Relaxed structures: TiSi3O8

A uniaxial stress strained TiSi3O8 along [001]. Positive strain is tensile. Indices refer to the conventional cell of the ordered crystal (P-4m2). The atoms and the rest of the lattice relaxed, so that the only stress is the imposed one.

TiSi3O8 (P-4m2), -1% uniaxial strain along [001], relaxed in r2SCAN (our DFT code):
{"group": "P-4m2", "cell": {"a": 5.4, "c": 7.636}, "sites": [["O", "4j", 0, 0.2609, 0.3563], ["O", "4k", 0.2493, 0.5, 0.1147], ["Si", "1b", 0.5, 0.5, 0], ["Si", "2g", 0, 0.5, 0.2308], ["Ti", "1d", 0, 0, 0.5]]}

TiSi3O8 (P-4m2), -1% uniaxial strain along [001], relaxed in PBEsol (VASP):
{"group": "P-4m2", "cell": {"a": 5.421, "c": 7.657}, "sites": [["O", "4j", 0, 0.2603, 0.3572], ["O", "4k", 0.2493, 0.5, 0.115], ["Si", "1b", 0.5, 0.5, 0], ["Si", "2g", 0, 0.5, 0.2315], ["Ti", "1d", 0, 0, 0.5]]}

TiSi3O8 (P-4m2), +1% uniaxial strain along [001], relaxed in r2SCAN (our DFT code):
{"group": "P-4m2", "cell": {"a": 5.354, "c": 7.791}, "sites": [["O", "4j", 0, 0.2603, 0.356], ["O", "4k", 0.2494, 0.5, 0.115], ["Si", "1b", 0.5, 0.5, 0], ["Si", "2g", 0, 0.5, 0.2312], ["Ti", "1d", 0, 0, 0.5]]}

TiSi3O8 (P-4m2), +1% uniaxial strain along [001], relaxed in PBEsol (VASP):
{"group": "P-4m2", "cell": {"a": 5.375, "c": 7.812}, "sites": [["O", "4j", 0, 0.2599, 0.357], ["O", "4k", 0.2494, 0.5, 0.1153], ["Si", "1b", 0.5, 0.5, 0], ["Si", "2g", 0, 0.5, 0.2319], ["Ti", "1d", 0, 0, 0.5]]}

TiSi3O8 (P-4m2), +2% uniaxial strain along [001], relaxed in r2SCAN (our DFT code):
{"group": "P-4m2", "cell": {"a": 5.331, "c": 7.868}, "sites": [["O", "4j", 0, 0.2601, 0.3559], ["O", "4k", 0.2495, 0.5, 0.1151], ["Si", "1b", 0.5, 0.5, 0], ["Si", "2g", 0, 0.5, 0.2313], ["Ti", "1d", 0, 0, 0.5]]}

TiSi3O8 (P-4m2), +2% uniaxial strain along [001], relaxed in PBEsol (VASP):
{"group": "P-4m2", "cell": {"a": 5.352, "c": 7.889}, "sites": [["O", "4j", 0, 0.2597, 0.3569], ["O", "4k", 0.2494, 0.5, 0.1154], ["Si", "1b", 0.5, 0.5, 0], ["Si", "2g", 0, 0.5, 0.232], ["Ti", "1d", 0, 0, 0.5]]}

TiSi3O8 (P-4m2), +2% uniaxial strain along [001], other dimensions held, relaxed in r2SCAN (our DFT code):
{"group": "P-4m2", "cell": {"a": 5.377, "c": 7.868}, "sites": [["O", "4j", 0, 0.2604, 0.3561], ["O", "4k", 0.2495, 0.5, 0.1151], ["Si", "1b", 0.5, 0.5, 0], ["Si", "2g", 0, 0.5, 0.2313], ["Ti", "1d", 0, 0, 0.5]]}

TiSi3O8 (P-4m2), +2% uniaxial strain along [001], other dimensions held, relaxed in PBEsol (VASP):
{"group": "P-4m2", "cell": {"a": 5.398, "c": 7.889}, "sites": [["O", "4j", 0, 0.26, 0.357], ["O", "4k", 0.2494, 0.5, 0.1154], ["Si", "1b", 0.5, 0.5, 0], ["Si", "2g", 0, 0.5, 0.232], ["Ti", "1d", 0, 0, 0.5]]}
